Au2CuIn (P-6m2)

This crystal was modelled from Ag2CuIn (P-6m2; itself made from Ag by substitution) by replacing Ag by Au.

r2SCAN: meta-GGA DFT (our DFT code), gave the structure
PBEsol: plane-wave DFT (our DFT code), relaxed for itself

Computing times, on virtual CPUs of a shared Intel Xeon (Granite Rapids) server
Method | k-points | One run
r2SCAN (our DFT code) | 14×14×4 | 68 s on 1 CPU
r2SCAN (VASP) | 14×14×4 | not given
PBEsol (our DFT code) | 14×14×4 | 58 s on 1 CPU
r2SCAN+D3(BJ) (our DFT code) | 14×14×4 | 55 s on 1 CPU
One run is the wall time to compute the 4-atom cell from scratch, at fixed geometry with those k-points, plus any analysis of its bands, orbitals and charges, which differs between methods.

A machine-learned potential finds that this structure, once disturbed, distorts and gains at least 85 meV per atom. The plasma energy is the unscreened one, from the bands' slopes on the Fermi surface, which was sampled on a fine grid of its own, and not on the k-mesh. It is not the plasmon's energy, which is shifted by transitions between bands. Among metals that have been measured, Drude fits to optical data mostly come within 10% of such values for simple and noble metals. They are up to about 40% lower for transition metals and their compounds, and lower still for strongly correlated ones. The mean over directions is a root mean square. Spin-orbit coupling can matter with Au: in tests on metals with 5d elements, it lowered the plasma energy by 5% typically and 17% at most. The product ρλ of resistivity and mean free path follows from the Fermi surface alone, which was sampled on a fine grid of its own, and not on the k-mesh. It assumes one mean free path λ for all electrons, and gives neither ρ nor λ by itself. The smaller it is, the less resistivity a thin film's or wire's surfaces add. As a guide to real films it is rough: among metals that have been measured, fits to resistivity against thickness match it for some, and are larger for most, at times tenfold. The mean over directions is a harmonic one. Spin-orbit coupling can matter with Au: in tests on W and Pt, it raised ρλ by 10 to 25%.

The crystal is hexagonal, P-6m2 (No. 187), with a = 3.015 Å, c = 8.914 Å. Its sites are Cu 1e (2/3, 1/3, 0); Au 2h (1/3, 2/3, 0.225); In 1f (2/3, 1/3, 1/2).

At 0 K, PBEsol finds no imaginary vibration at the zone centre. In r2SCAN it is unstable against its elements.

Property | Method and value
Formation energy (eV/atom) | r2SCAN gives 0.030, PBEsol gives 0.034
Volume per atom (Å³) | r2SCAN gives 17.54, PBEsol gives 17.03
Drude plasma energy (mean over directions), in eV | r2SCAN gives 6.80, PBEsol gives 6.62
Resistivity times mean free path, ρλ (mean over directions), in 10⁻¹⁶ Ω m² | r2SCAN gives 12.2, PBEsol gives 12.8

It has no band gap in r2SCAN.